Crystal record: FeNi2 (Pnma)

This crystal was built from CoPd2 (Pnma) by replacing Co by Fe, then replacing Pd by Ni.

Method
VASP relaxed the cell in PBEsol, with PBE PAW potentials (Fe, Ni), a 450 eV cutoff, Gaussian smearing of 0.1 eV. That geometry also served for r2SCAN (VASP). A copy was also relaxed with the machine-learned potential MACE-MPA-0.

Computing times, on virtual CPUs of a shared Intel Xeon server
Method | k-points | One run
PBEsol (VASP) | 6×9×4 | not given
r2SCAN (VASP) | 6×9×4 | not given
MACE-MPA-0 | n/a | under 1 s on 1 CPU
PBEsol+DMFT (w2dynamics) | 10×8×6 | 14 min on 16 CPUs
One run is the wall time to compute the 12-atom cell from scratch, at fixed geometry with those k-points, plus any analysis of its bands, orbitals and charges, which differs between methods. DMFT's k-points and times are for primitive cells, which can have fewer atoms, and one run covers its bands and all the iterations of its loop.

The density of states is a broadened average over interpolated bands, and can be 20% or more from the value at the Fermi level itself. The spins were started parallel, and another order may lie lower.

Structure
data_FeNi2
_symmetry_space_group_name_H-M 'Pnma'
_symmetry_Int_Tables_number 62
_cell_length_a 4.95
_cell_length_b 3.483
_cell_length_c 7.43
_cell_angle_alpha 90
_cell_angle_beta 90
_cell_angle_gamma 90
loop_
_atom_site_label
_atom_site_fract_x
_atom_site_fract_y
_atom_site_fract_z
Fe1 0.1327 0.25 0.9134
Ni1 0.1238 0.25 0.2472
Ni2 0.1275 0.25 0.5829

Properties
Property | PBEsol | MACE-MPA-0 | r2SCAN
Formation energy (eV/atom) | −0.051 | −0.067 | n/a
Spin moment per atom (μB) | 1.32 | n/a | 1.43
Volume per atom (Å³) | 10.68 | 11.27 | n/a
Bulk modulus (GPa) | n/a | 195 | n/a
Density of states within 0.4 eV of E_F (states/eV per atom) | 0.94 | n/a | 0.72

It has no band gap in PBEsol, and the states at the Fermi level are mainly Ni d and Fe d. Dynamical mean-field theory (PBEsol+DMFT in w2dynamics; U = 6.6 eV and J = 0.82 eV on Fe d; U = 8.5 eV and J = 0.93 eV on Ni d) describes the paramagnet at 600 K. Such results depend on U and J. The paramagnet is a bad metal, in which d electrons of Fe scatter too strongly to form quasiparticles, so it has no mass enhancement. It has unscreened d moments of up to 2.3 μB.

Experiment
The measured saturation moment per atom is 1.444 μB at 2 K (Wang, 2012; on samples of about this composition whose sites are disordered; it includes the orbital moment), while PBEsol gives 1.32 μB.

Stability
At 0 K, MACE-MPA-0 finds no imaginary vibration in a supercell of 48 atoms.